Crystal record: WIn2BiO8 (Cmmm)

This crystal was derived from MoIn2SbO8 (Cmmm) by replacing Mo by W, then replacing Sb by Bi.

How was it computed?
Our DFT code relaxed the cell in r2SCAN, with our DFT code's soft PAW datasets, plane waves to 500 eV, Gaussian smearing of 0.1 eV. A copy was also relaxed with the hybrid HSE06 (our DFT code), PBEsol (our DFT code) and the machine-learned potential PET-MAD-S 1.6.

Computing times, on virtual CPUs of a shared AMD EPYC server
Method | k-points | One run
r2SCAN (our DFT code) | 7×7×5 | 77 s on 1 CPU
PBEsol (our DFT code) | 7×7×5 | 45 s on 1 CPU
TPSS (VASP) | 7×7×5 | not given
MS1 (VASP) | 7×7×5 | not given
HSE06 (our DFT code) | 7×7×5 | 68 s on 6 CPUs
PET-MAD-S 1.6 | n/a | under 1 s on 1 CPU
One run is the wall time to compute the 12-atom cell from scratch, at fixed geometry with those k-points, plus any analysis of its bands, orbitals and charges, which differs between methods.

HSE06 tends to make a metal's bands too wide and its moments too large, so a GGA is often nearer to measurement. The density of states is a broadened average over interpolated bands, and can be 20% or more from the value at the Fermi level itself.

Where are the atoms?
The crystal is orthorhombic (Cmmm). Its primitive cell in POSCAR format:
WIn2BiO8
1.0
3.3932 -3.4792 0
3.3932 3.4792 0
0 0 6.6056
O W In Bi
8 1 2 1
Direct
0.2153 0.2153 0
0.7847 0.7847 0
0.1872 0.1872 0.5
0.8128 0.8128 0.5
0.6864 0.3136 0.2156
0.3136 0.6864 0.7844
0.3136 0.6864 0.2156
0.6864 0.3136 0.7844
0.5 0.5 0
0 0 0.2411
0 0 0.7589
0.5 0.5 0.5

What does the calculation predict?
Property | r2SCAN | HSE06 | PBEsol | PET-MAD-S 1.6
Formation energy (eV/atom) | −1.781 | −1.555 | −1.651 | n/a
Volume per atom (Å³) | 13.00 | 12.92 | 13.00 | 12.98
Bulk modulus (GPa) | n/a | n/a | 162 | 174
Density of states within 0.4 eV of E_F (states/eV per atom) | 0.11 | 0.10 | 0.11 | n/a
Shear modulus (GPa) | n/a | n/a | 68 | 74
Debye temperature from elasticity (K) | n/a | n/a | 413 | 431

It has no band gap in r2SCAN, and the states at the Fermi level are mainly O p. It has none in HSE06 either.

What is known of its stability?
At 0 K, r2SCAN finds no imaginary vibration at the zone centre, though PET-MAD-S 1.6 finds a vibration that is very soft or unstable.